Relaxed structures: NaSi

In NaSi, one Si atom in 16 (site 1 of 2) was replaced by Ge or Sb. All runs used one cell of 32 atoms, in which the atoms and the lattice relaxed.

NaSi (C2/c), relaxed in PBEsol (VASP):
{"group": "C2/c", "cell": {"a": 11.951, "b": 6.41, "c": 10.926, "beta": 117.47}, "sites": [["Na", "8f", 0.136, 0.409, 0.4525], ["Na", "8f", 0.145, 0.1738, 0.1441], ["Si", "8f", 0.0655, 0.3046, 0.6888], ["Si", "8f", 0.0959, 0.0461, 0.8588]]}

Ge substituting for Si (site 1 of 2) in NaSi (C2/c), 1 in 16, relaxed in PBEsol (VASP):
32
Lattice="3.0324 -5.6393 0.0048 -6.7842 -0.0108 0.0095 -1.7144 -0.9043 -19.4177" pbc="T T T"
Na -1.588 -5.088 -18.961
Ge -3.221 -2.032 -18.096
Na -5.097 -5.09 -17.988
Si -0.893 -2.717 -17.548
Si -2.821 -3.745 -16.372
Na -5.307 -1.585 -15.937
Si -2.116 -1.489 -15.913
Na -0.459 -4.557 -15.004
Na -4.301 -5.283 -14.086
Si -5.68 -2.71 -13.176
Na -2.491 -2.601 -13.146
Si -1.944 -6.092 -12.706
Si -6.901 -1.485 -11.529
Na 0.301 -4.726 -11.1
Si -4.631 -2.147 -11.063
Na -3.239 -4.708 -10.153
Na -2.225 -1.845 -9.247
Si -0.834 -4.409 -8.333
Na -5.765 -1.829 -8.298
Si 1.436 -5.069 -7.869
Si -3.519 -0.464 -6.69
Na -2.972 -3.954 -6.254
Si 0.215 -3.845 -6.22
Na -1.156 -1.267 -5.316
Na -4.993 -2.013 -4.397
Si -3.329 -5.073 -3.484
Na -0.147 -4.97 -3.453
Si -2.633 -2.814 -3.018
Si -4.554 -3.855 -1.834
Si -2.284 -4.505 -1.367
Na -0.368 -1.467 -1.439
Na -3.943 -1.436 -0.459

Sb substituting for Si (site 1 of 2) in NaSi (C2/c), 1 in 16, relaxed in PBEsol (VASP):
32
Lattice="3.0257 -5.6033 0.033 -6.829 -0.0431 -0.0628 -1.9386 -0.9241 -19.8032" pbc="T T T"
Na -1.876 -5.015 -19.485
Sb -3.234 -2.098 -18.58
Na -5.243 -5.05 -18.292
Si -0.773 -2.986 -17.636
Si -2.865 -3.864 -16.646
Na -5.336 -1.685 -16.182
Si -2.069 -1.631 -16.181
Na -0.503 -4.651 -15.091
Na -4.408 -5.286 -14.348
Si -5.797 -2.739 -13.407
Na -2.62 -2.601 -13.307
Si -2.073 -6.073 -12.923
Si -7.054 -1.475 -11.814
Na 0.19 -4.707 -11.274
Si -4.794 -2.133 -11.269
Na -3.381 -4.701 -10.336
Na -2.356 -1.828 -9.435
Si -0.955 -4.376 -8.513
Na -5.931 -1.838 -8.494
Si 1.31 -5.03 -7.993
Si -3.661 -0.476 -6.902
Na -3.118 -3.948 -6.457
Si 0.037 -3.822 -6.364
Na -1.324 -1.226 -5.449
Na -5.166 -2.012 -4.677
Si -3.505 -5.006 -3.655
Na -0.385 -4.934 -3.563
Si -2.866 -2.747 -3.141
Si -4.835 -3.803 -2.078
Na -0.491 -1.52 -1.813
Si -2.584 -4.438 -1.461
Na -4.199 -1.431 -0.562
